Relaxed structures: NaMnO2

In NaMnO2, every Mn atom was replaced by Co, Ni or Ga. Each began in the structure of NaMnO2, and the atoms and the lattice relaxed within its symmetry.

NaMnO2 (P-1), spin-polarized, relaxed in PBE+U (SIESTA):
{"group": "P-1", "cell": {"a": 2.923, "b": 3.222, "c": 5.631, "alpha": 77.95, "beta": 75.04, "gamma": 63.18}, "sites": [["Mn", "1a", 0, 0, 0], ["Na", "1h", 0.5, 0.5, 0.5], ["O", "2i", 0.2927, 0.2076, 0.2054]]}

NaNiO2 (P-1), spin-polarized, relaxed in PBEsol (VASP):
{"group": "P-1", "cell": {"a": 2.834, "b": 3.027, "c": 5.4, "alpha": 76.01, "beta": 74.82, "gamma": 62.2}, "sites": [["Na", "1h", 0.5, 0.5, 0.5], ["Ni", "1a", 0, 0, 0], ["O", "2i", 0.2854, 0.2348, 0.1932]]}

NaNiO2 (P-1), spin-polarized, relaxed in PBE+U (SIESTA):
{"group": "P-1", "cell": {"a": 2.881, "b": 3.074, "c": 5.53, "alpha": 89.41, "beta": 74.92, "gamma": 62.07}, "sites": [["Na", "1g", 0, 0.5, 0.5], ["Ni", "1a", 0, 0, 0], ["O", "2i", 0.4845, 0.2282, 0.8024]]}

NaGaO2 (R-3m), relaxed in PBEsol (VASP):
{"group": "R-3m", "cell": {"a": 2.99, "c": 16.022}, "sites": [["Ga", "3a", 0, 0, 0], ["Na", "3b", 0, 0, 0.5], ["O", "6c", 0, 0, 0.2672]]}

NaGaO2 (R-3m), relaxed in PBE+U (SIESTA):
{"group": "R-3m", "cell": {"a": 3.039, "c": 16.236}, "sites": [["Ga", "3a", 0, 0, 0], ["Na", "3b", 0, 0, 0.5], ["O", "6c", 0, 0, 0.2668]]}

NaNiO2 (P-1), held on the lattice of NaMnO2, spin-polarized, relaxed in PBEsol (VASP):
{"group": "P-1", "cell": {"a": 3.181, "b": 5.109, "c": 5.521, "alpha": 99.28, "beta": 101.7, "gamma": 97.35}, "sites": [["Na", "2i", 0.2501, 0.75, 0.5], ["Ni", "1a", 0, 0, 0], ["Ni", "1e", 0.5, 0.5, 0], ["O", "2i", 0.1328, 0.354, 0.1908], ["O", "2i", 0.3672, 0.146, 0.8092]]}

NaNiO2 (P-1), held on the lattice of NaMnO2, spin-polarized, relaxed in PBE+U (SIESTA):
{"group": "P-1", "cell": {"a": 2.923, "b": 3.223, "c": 5.63, "alpha": 77.95, "beta": 75.03, "gamma": 63.18}, "sites": [["Na", "1h", 0.5, 0.5, 0.5], ["Ni", "1a", 0, 0, 0], ["O", "2i", 0.2937, 0.2196, 0.1944]]}
